Relaxed structures: PbBi4Te7

One point defect at a time was put into PbBi4Te7: Te-on-Bi antisite (site 2 of 2); Pb interstitial. The perfect cell has 36 atoms. Its lattice was held, and the atoms relaxed.

PbBi4Te7 (P-3m1), relaxed in r2SCAN+D3(BJ) (VASP):
{"group": "P-3m1", "cell": {"a": 4.424, "c": 24.629}, "sites": [["Bi", "2d", "1/3", "2/3", 0.5822], ["Bi", "2d", "1/3", "2/3", 0.838], ["Pb", "1a", 0, 0, 0], ["Te", "1b", 0, 0, 0.5], ["Te", "2c", 0, 0, 0.2304], ["Te", "2d", "1/3", "2/3", 0.0794], ["Te", "2d", "1/3", "2/3", 0.3489]]}

A neutral Te-on-Bi antisite (site 2 of 2) in PbBi4Te7 (P-3m1), 36-atom cell, relaxed in r2SCAN+D3(BJ) (VASP):
{"group": "P31m", "cell": {"a": 7.662, "c": 24.629}, "sites": [["Bi", "1a", 0, 0, 0.1637], ["Bi", "2b", "1/3", "2/3", 0.1629], ["Bi", "2b", "1/3", "2/3", 0.418], ["Bi", "3c", 0, 0.6657, 0.5798], ["Bi", "3c", 0, 0.6665, 0.8384], ["Pb", "3c", 0, 0.3331, 0.0008], ["Te", "1a", 0, 0, 0.4179], ["Te", "1a", 0, 0, 0.6487], ["Te", "1a", 0, 0, 0.9213], ["Te", "2b", "1/3", "2/3", 0.6484], ["Te", "2b", "1/3", "2/3", 0.9213], ["Te", "3c", 0, 0.3326, 0.4978], ["Te", "3c", 0, 0.3334, 0.7699], ["Te", "3c", 0, 0.3359, 0.2319], ["Te", "3c", 0, 0.6674, 0.0806], ["Te", "3c", 0, 0.6734, 0.3498]]}

A neutral Te-on-Bi antisite (site 2 of 2) in PbBi4Te7 (P-3m1), 36-atom cell, relaxed in PBE+D3(BJ) (VASP):
{"group": "P31m", "cell": {"a": 7.649, "c": 23.87}, "sites": [["Bi", "1a", 0, 0, 0.1687], ["Bi", "2b", "1/3", "2/3", 0.1675], ["Bi", "2b", "1/3", "2/3", 0.4164], ["Bi", "3c", 0, 0.6649, 0.5815], ["Bi", "3c", 0, 0.6668, 0.834], ["Pb", "3c", 0, 0.3336, 0.001], ["Te", "1a", 0, 0, 0.4134], ["Te", "1a", 0, 0, 0.6532], ["Te", "1a", 0, 0, 0.9192], ["Te", "2b", "1/3", "2/3", 0.6535], ["Te", "2b", "1/3", "2/3", 0.9191], ["Te", "3c", 0, 0.3307, 0.4974], ["Te", "3c", 0, 0.3337, 0.7623], ["Te", "3c", 0, 0.3369, 0.2401], ["Te", "3c", 0, 0.6675, 0.0836], ["Te", "3c", 0, 0.6692, 0.3441]]}

A neutral Pb interstitial in PbBi4Te7 (P-3m1), 36-atom cell, relaxed in r2SCAN+D3(BJ) (VASP):
{"group": "P31m", "cell": {"a": 7.662, "c": 24.629}, "sites": [["Bi", "1a", 0, 0, 0.1444], ["Bi", "1a", 0, 0, 0.4385], ["Bi", "2b", "1/3", "2/3", 0.1479], ["Bi", "2b", "1/3", "2/3", 0.4344], ["Bi", "3c", 0, 0.6659, 0.8317], ["Bi", "3c", 0, 0.6675, 0.5939], ["Pb", "1a", 0, 0, 0.2925], ["Pb", "3c", 0, 0.332, 0.9887], ["Te", "1a", 0, 0, 0.6608], ["Te", "1a", 0, 0, 0.914], ["Te", "2b", "1/3", "2/3", 0.6606], ["Te", "2b", "1/3", "2/3", 0.9143], ["Te", "3c", 0, 0.3341, 0.7649], ["Te", "3c", 0, 0.3346, 0.5118], ["Te", "3c", 0, 0.3401, 0.2174], ["Te", "3c", 0, 0.6595, 0.3641], ["Te", "3c", 0, 0.6662, 0.0697]]}

A neutral Pb interstitial in PbBi4Te7 (P-3m1), 36-atom cell, relaxed in PBE+D3(BJ) (VASP):
{"group": "P31m", "cell": {"a": 7.649, "c": 23.87}, "sites": [["Bi", "1a", 0, 0, 0.1482], ["Bi", "1a", 0, 0, 0.4364], ["Bi", "2b", "1/3", "2/3", 0.1502], ["Bi", "2b", "1/3", "2/3", 0.4331], ["Bi", "3c", 0, 0.6668, 0.5946], ["Bi", "3c", 0, 0.6669, 0.8295], ["Pb", "1a", 0, 0, 0.2932], ["Pb", "3c", 0, 0.3338, 0.9889], ["Te", "1a", 0, 0, 0.6641], ["Te", "1a", 0, 0, 0.9132], ["Te", "2b", "1/3", "2/3", 0.6639], ["Te", "2b", "1/3", "2/3", 0.9126], ["Te", "3c", 0, 0.3322, 0.5116], ["Te", "3c", 0, 0.3342, 0.76], ["Te", "3c", 0, 0.351, 0.2233], ["Te", "3c", 0, 0.648, 0.3596], ["Te", "3c", 0, 0.6694, 0.0712]]}
